Relaxed structures: KThCuS3

One point defect at a time was put into KThCuS3: S vacancy (6-fold site); Cu-on-S antisite (5-fold site); Th vacancy. The perfect cell has 36 atoms. Its lattice was held, and the atoms relaxed.

KThCuS3 (Cmcm), relaxed in PBEsol:
{"group": "Cmcm", "cell": {"a": 4.031, "b": 13.809, "c": 10.461}, "sites": [["Cu", "4c", 0, 0.4711, 0.75], ["K", "4c", 0, 0.2552, 0.25], ["S", "4c", 0, 0.0656, 0.75], ["S", "8f", 0, 0.3745, 0.5713], ["Th", "4a", 0, 0, 0]]}

A neutral S vacancy (6-fold site) in KThCuS3 (Cmcm), 36-atom cell, relaxed in PBEsol:
{"group": "Amm2", "cell": {"a": 10.461, "b": 12.092, "c": 13.809}, "sites": [["Cu", "2a", 0, 0, 0.8628], ["Cu", "2b", 0.5, 0, 0.8048], ["Cu", "4d", 0, 0.1642, 0.3627], ["Cu", "4e", 0.5, 0.1622, 0.3058], ["K", "2a", 0, 0, 0.5894], ["K", "2b", 0.5, 0, 0.0797], ["K", "4d", 0, 0.1671, 0.0885], ["K", "4e", 0.5, 0.1663, 0.5763], ["S", "2a", 0, 0, 0.2671], ["S", "4c", 0.1792, 0, 0.9588], ["S", "4c", 0.3218, 0, 0.7075], ["S", "4d", 0, 0.1674, 0.7691], ["S", "4e", 0.5, 0.1681, 0.8985], ["S", "8f", 0.1803, 0.1646, 0.4586], ["S", "8f", 0.321, 0.1665, 0.2078], ["Th", "4c", 0.2516, 0, 0.3318], ["Th", "8f", 0.2506, 0.1671, 0.8334]]}

A neutral Cu-on-S antisite (5-fold site) in KThCuS3 (Cmcm), 36-atom cell, spin-polarized, relaxed in PBEsol:
36
Lattice="6.0462 -6.9046 0 -6.0462 -6.9046 0 0 0 -10.461" pbc="T T T"
Th 2.015 -6.893 -10.457
S -4.031 -5.161 -9.718
S 0 -5.154 -9.719
S 4.031 -5.154 -9.719
S -2.007 -7.785 -7.851
K 2.015 -3.361 -7.931
S -0.008 -0.881 -7.851
K -0.01 -10.267 -7.848
S 2.015 -7.79 -7.84
Cu -4.031 -6.503 -7.843
Cu 0.002 -6.48 -7.84
Cu 4.029 -6.48 -7.84
K -2.005 -3.362 -7.848
S -4.031 -5.124 -6.002
S -0.009 -5.182 -5.941
S 4.04 -5.182 -5.941
Th -6.013 -6.887 -5.239
Th -2.049 -6.887 -5.239
Th 2.015 -6.926 -5.216
Cu -4.031 -8.844 -4.659
S -0.04 -8.631 -4.481
S 4.071 -8.631 -4.481
Cu -4.031 -7.35 -2.722
S 0.005 -12.913 -2.61
K 2.015 -10.432 -2.621
Cu -0.006 -7.299 -2.61
Cu 4.037 -7.299 -2.61
S -2.021 -6.008 -2.61
S 2.015 -5.994 -2.615
K -1.962 -10.47 -2.445
K -0.053 -3.565 -2.445
S -4.031 -8.625 -0.791
S 0.008 -8.63 -0.734
S 4.022 -8.63 -0.734
Th 0.004 -13.799 -0.007
Th -2.02 -6.895 -0.007

A neutral Cu-on-S antisite (5-fold site) in KThCuS3 (Cmcm), 36-atom cell, spin-polarized, relaxed in r2SCAN:
36
Lattice="6.1261 -6.9637 0 -6.1261 -6.9637 0 0 0 -10.5951" pbc="T T T"
Th 2.042 -6.954 -10.589
S -4.084 -5.205 -9.856
S 0.002 -5.199 -9.857
S 4.083 -5.199 -9.857
K 2.042 -3.374 -8.054
S -2.032 -7.827 -7.956
S -0.01 -0.864 -7.956
K -0.008 -10.344 -7.94
S 2.042 -7.832 -7.939
Cu -4.084 -6.524 -7.946
Cu 0 -6.5 -7.94
Cu 4.084 -6.5 -7.94
K -2.034 -3.381 -7.94
S -4.084 -5.181 -6.06
S -0.012 -5.227 -6.007
S 4.096 -5.227 -6.007
Th -6.093 -6.954 -5.3
Th -2.075 -6.954 -5.3
Th 2.042 -6.978 -5.283
Cu -4.084 -8.932 -4.739
S -0.032 -8.703 -4.548
S 4.116 -8.703 -4.548
Cu -4.084 -7.478 -2.793
K 2.042 -10.533 -2.657
S -0.002 -13.04 -2.641
Cu -0.008 -7.393 -2.642
Cu 4.092 -7.393 -2.642
S -2.04 -6.077 -2.641
S 2.042 -6.063 -2.646
K -1.985 -10.566 -2.464
K -0.057 -3.603 -2.464
S -4.084 -8.689 -0.789
S 0.008 -8.699 -0.729
S 4.076 -8.699 -0.729
Th 0.004 -13.913 -0.007
Th -2.046 -6.949 -0.007

A neutral Th vacancy in KThCuS3 (Cmcm), 36-atom cell, spin-polarized, relaxed in PBEsol:
{"group": "C2/m", "cell": {"a": 13.809, "b": 12.092, "c": 10.461, "beta": 90.0}, "sites": [["Cu", "4i", 0.029, 0.5, 0.2489], ["Cu", "8j", 0.0401, 0.1621, 0.2448], ["K", "4i", 0.246, 0.5, 0.7671], ["K", "8j", 0.238, 0.1603, 0.7611], ["S", "4i", 0.0435, 0, 0.7578], ["S", "4i", 0.1233, 0.5, 0.0697], ["S", "4i", 0.1262, 0.5, 0.4275], ["S", "8j", 0.0628, 0.3313, 0.749], ["S", "8j", 0.127, 0.1672, 0.4334], ["S", "8j", 0.1325, 0.1735, 0.0732], ["Th", "2c", 0, 0, 0.5], ["Th", "4g", 0, 0.3275, 0], ["Th", "4h", 0, 0.3346, 0.5]]}

A neutral Th vacancy in KThCuS3 (Cmcm), 36-atom cell, spin-polarized, relaxed in r2SCAN:
{"group": "C2/m", "cell": {"a": 13.927, "b": 12.252, "c": 10.595, "beta": 90.0}, "sites": [["Cu", "4i", 0.0322, 0.5, 0.249], ["Cu", "8j", 0.0484, 0.1568, 0.2417], ["K", "4i", 0.2424, 0.5, 0.7702], ["K", "8j", 0.2355, 0.1594, 0.7622], ["S", "4i", 0.0405, 0, 0.7571], ["S", "4i", 0.124, 0.5, 0.0683], ["S", "4i", 0.1265, 0.5, 0.4291], ["S", "8j", 0.0609, 0.3326, 0.7489], ["S", "8j", 0.1265, 0.1671, 0.4342], ["S", "8j", 0.1335, 0.1745, 0.0694], ["Th", "2c", 0, 0, 0.5], ["Th", "4g", 0, 0.3289, 0], ["Th", "4h", 0, 0.3353, 0.5]]}
